Relaxed structures: InBi

Films of InBi with (10-10) faces were cut to different thicknesses. Each has the bulk's composition, and bare surfaces. The in-plane lattice was held at the bulk's, and all atoms relaxed.

InBi (P63/mmc), relaxed in PBEsol (VASP):
{"group": "P6_3/mmc", "cell": {"a": 4.244, "c": 7.702}, "sites": [["Bi", "2c", "1/3", "2/3", 0.25], ["In", "2a", 0, 0, 0]]}

The (10-10) surface of InBi (P63/mmc), 3.6 Å film, relaxed in PBEsol (VASP):
4
Lattice="4.2442 0 0 0 7.7017 0 0 0 15.4034" pbc="T T F"
Bi 0 1.925 6.736
In 2.122 0 7.702
In 2.122 3.851 7.702
Bi 0 5.776 8.667

The (10-10) surface of InBi (P63/mmc), 7.2 Å film, relaxed in PBEsol (VASP):
8
Lattice="4.2442 0 0 0 7.7017 0 0 0 19.0084" pbc="T T F"
Bi 0 1.925 6.677
Bi 0 5.776 7.969
In 2.122 0.387 8.285
In 2.122 3.464 8.285
In 0 4.238 10.723
In 0 7.315 10.723
Bi 2.122 1.925 11.039
Bi 2.122 5.776 12.331

The (10-10) surface of InBi (P63/mmc), 10.8 Å film, relaxed in PBEsol (VASP):
12
Lattice="4.2442 0 0 0 7.7017 0 0 0 22.6135" pbc="T T F"
Bi 0 1.925 6.291
In 2.122 0.205 7.723
In 2.122 3.646 7.723
Bi 0 5.776 8.716
Bi 2.122 1.925 10.271
In 0 0 11.307
In 0 3.851 11.307
Bi 2.122 5.776 12.343
Bi 0 1.925 13.897
In 2.122 4.055 14.89
In 2.122 7.497 14.89
Bi 0 5.776 16.323

The (10-10) surface of InBi (P63/mmc), 14.4 Å film, relaxed in PBEsol (VASP):
16
Lattice="4.2442 0 0 0 7.7017 0 0 0 26.2186" pbc="T T F"
Bi 0 1.925 6.77
Bi 0 5.776 7.943
In 2.122 0.34 8.31
In 2.122 3.511 8.31
In 0 4.199 10.705
In 0 7.354 10.705
Bi 2.122 1.925 11.171
Bi 2.122 5.776 12.404
Bi 0 1.925 13.814
Bi 0 5.776 15.047
In 2.122 0.348 15.513
In 2.122 3.503 15.513
In 0 4.191 17.909
In 0 7.361 17.909
Bi 2.122 1.925 18.276
Bi 2.122 5.776 19.449
